Relaxed structures: SrCa2MgAu4

In SrCa2MgAu4, one Mg atom in 4 was replaced by Cu, Ag or In. All runs used one cell of 32 atoms, in which the atoms and the lattice relaxed.

SrCa2MgAu4 (R-3m), relaxed in r2SCAN:
{"group": "R-3m", "cell": {"a": 5.022, "c": 26.075}, "sites": [["Au", "6c", 0, 0, 0.1266], ["Au", "6c", 0, 0, 0.394], ["Ca", "6c", 0, 0, 0.2403], ["Mg", "3b", 0, 0, 0.5], ["Sr", "3a", 0, 0, 0]]}

SrCa2MgAu4 (R-3m), relaxed in PBEsol:
{"group": "R-3m", "cell": {"a": 4.976, "c": 25.578}, "sites": [["Au", "6c", 0, 0, 0.1272], ["Au", "6c", 0, 0, 0.3922], ["Ca", "6c", 0, 0, 0.2424], ["Mg", "3b", 0, 0, 0.5], ["Sr", "3a", 0, 0, 0]]}

Cu substituting for Mg in SrCa2MgAu4 (R-3m), 1 in 4, relaxed in r2SCAN:
{"group": "R-3m", "cell": {"a": 10.001, "c": 26.338}, "sites": [["Au", "6c", 0, 0, 0.1268], ["Au", "6c", 0, 0, 0.3991], ["Au", "18h", 0.0033, 0.5016, 0.6044], ["Au", "18h", 0.0072, 0.5036, 0.8754], ["Ca", "6c", 0, 0, 0.2411], ["Ca", "18h", 0.0052, 0.5026, 0.2364], ["Cu", "3b", 0, 0, 0.5], ["Mg", "9d", 0, 0.5, 0.5], ["Sr", "3a", 0, 0, 0], ["Sr", "9e", 0, 0.5, 0]]}

Cu substituting for Mg in SrCa2MgAu4 (R-3m), 1 in 4, relaxed in PBEsol:
{"group": "R-3m", "cell": {"a": 9.895, "c": 25.845}, "sites": [["Au", "6c", 0, 0, 0.1268], ["Au", "6c", 0, 0, 0.3984], ["Au", "18h", 0.0015, 0.5008, 0.8739], ["Au", "18h", 0.0021, 0.5011, 0.6062], ["Ca", "6c", 0, 0, 0.2417], ["Ca", "18h", 0.0035, 0.5017, 0.2393], ["Cu", "3b", 0, 0, 0.5], ["Mg", "9d", 0, 0.5, 0.5], ["Sr", "3a", 0, 0, 0], ["Sr", "9e", 0, 0.5, 0]]}

Ag substituting for Mg in SrCa2MgAu4 (R-3m), 1 in 4, relaxed in r2SCAN:
{"group": "R-3m", "cell": {"a": 10.01, "c": 26.421}, "sites": [["Ag", "3b", 0, 0, 0.5], ["Au", "6c", 0, 0, 0.129], ["Au", "6c", 0, 0, 0.3894], ["Au", "18h", 0.0058, 0.5029, 0.6037], ["Au", "18h", 0.0163, 0.5082, 0.8759], ["Ca", "6c", 0, 0, 0.2451], ["Ca", "18h", 0.0091, 0.5046, 0.2357], ["Mg", "9d", 0, 0.5, 0.5], ["Sr", "3a", 0, 0, 0], ["Sr", "9e", 0, 0.5, 0]]}

Ag substituting for Mg in SrCa2MgAu4 (R-3m), 1 in 4, relaxed in PBEsol:
{"group": "R-3m", "cell": {"a": 9.914, "c": 25.904}, "sites": [["Ag", "3b", 0, 0, 0.5], ["Au", "6c", 0, 0, 0.129], ["Au", "6c", 0, 0, 0.3889], ["Au", "18h", 0.0052, 0.5026, 0.6054], ["Au", "18h", 0.0143, 0.5072, 0.8752], ["Ca", "6c", 0, 0, 0.2464], ["Ca", "18h", 0.0085, 0.5042, 0.2379], ["Mg", "9d", 0, 0.5, 0.5], ["Sr", "3a", 0, 0, 0], ["Sr", "9e", 0, 0.5, 0]]}

In substituting for Mg in SrCa2MgAu4 (R-3m), 1 in 4, relaxed in r2SCAN:
{"group": "R-3m", "cell": {"a": 10.068, "c": 26.012}, "sites": [["Au", "6c", 0, 0, 0.1124], ["Au", "6c", 0, 0, 0.3717], ["Au", "18h", 0.0037, 0.5019, 0.1055], ["Au", "18h", 0.0124, 0.5062, 0.3748], ["Ca", "6c", 0, 0, 0.2548], ["Ca", "18h", 0.0054, 0.5027, 0.7387], ["In", "3a", 0, 0, 0], ["Mg", "9e", 0, 0.5, 0], ["Sr", "3b", 0, 0, 0.5], ["Sr", "9d", 0, 0.5, 0.5]]}

In substituting for Mg in SrCa2MgAu4 (R-3m), 1 in 4, relaxed in PBEsol:
{"group": "R-3m", "cell": {"a": 9.981, "c": 25.456}, "sites": [["Au", "6c", 0, 0, 0.1285], ["Au", "6c", 0, 0, 0.3867], ["Au", "18h", 0.0027, 0.5013, 0.6077], ["Au", "18h", 0.0106, 0.5053, 0.874], ["Ca", "6c", 0, 0, 0.2463], ["Ca", "18h", 0.0043, 0.5021, 0.2413], ["In", "3b", 0, 0, 0.5], ["Mg", "9d", 0, 0.5, 0.5], ["Sr", "3a", 0, 0, 0], ["Sr", "9e", 0, 0.5, 0]]}
